Na2LiBiI6 (R3)

Na2LiBiI6 was derived from Na2LiAsI6 (R3) by replacing As by Bi.

How was it computed?
Our DFT code relaxed the cell in r2SCAN, with our DFT code's soft PAW datasets, plane waves to 500 eV, Gaussian smearing of 0.02 eV. That geometry also served for the hybrid HSE06 (our DFT code). A copy was also relaxed with PBEsol (our DFT code).

Computing times, on virtual CPUs of a shared Intel Xeon server
Method | k-points | One run
r2SCAN (our DFT code) | 4×4×4 | 2.5 min on 2 CPUs
PBEsol (our DFT code) | 4×4×4 | 2.7 min on 1 CPU
r2SCAN+rVV10 (VASP) | 4×4×4 | not given
HSE06 (our DFT code) | 3×3×3 | 3.4 min on 2 CPUs
Hartree-Fock (our DFT code) | 3×3×3 | 11 min on 2 CPUs
One run is the wall time to compute the 10-atom cell from scratch, at fixed geometry with those k-points, plus any analysis of its bands, orbitals and charges, which differs between methods.

Spin-orbit coupling is left out of the properties listed below, though the crystal holds Bi and I. The formation energy's elemental references include the I2 molecule.

Where are the atoms?
{"space_group": "R3 (No. 146, hexagonal axes)", "abc_angstrom": [7.706, 7.706, 22.728], "angles": [90, 90, 120], "sites": [["Li", "3a", 0, 0, 0.1679], ["Na", "3a", 0, 0, 0.998], ["Na", "3a", 0, 0, 0.5004], ["Bi", "3a", 0, 0, 0.825], ["I", "9b", 0.0009, 0.3262, 0.0851], ["I", "9b", 0.3356, 0.3161, 0.2408]]}

What does the calculation predict?
Property | Method and value
Band gap (eV) | r2SCAN gives 3.34, HSE06 gives 3.73, PBEsol gives 2.96
Formation energy (eV/atom) | r2SCAN gives −1.216, PBEsol gives −1.111
Volume per atom (Å³) | r2SCAN gives 38.96, PBEsol gives 37.67
Mean static permittivity | r2SCAN gives 10.3, PBEsol gives 9.3
Bulk modulus (GPa) | PBEsol gives 9
Harmonic-mean hole mass (m_e) | r2SCAN gives 2.03, PBEsol gives 1.89

In r2SCAN the valence edge is mainly I p; the conduction edge is mainly Bi p and I p. Hartree-Fock typically makes a semiconductor's gap 5.9 eV too wide. Hartree-Fock in our DFT code disagrees on the band gap, giving 8.95 eV.

What is known of its stability?
At 0 K, r2SCAN finds no imaginary vibration at the zone centre.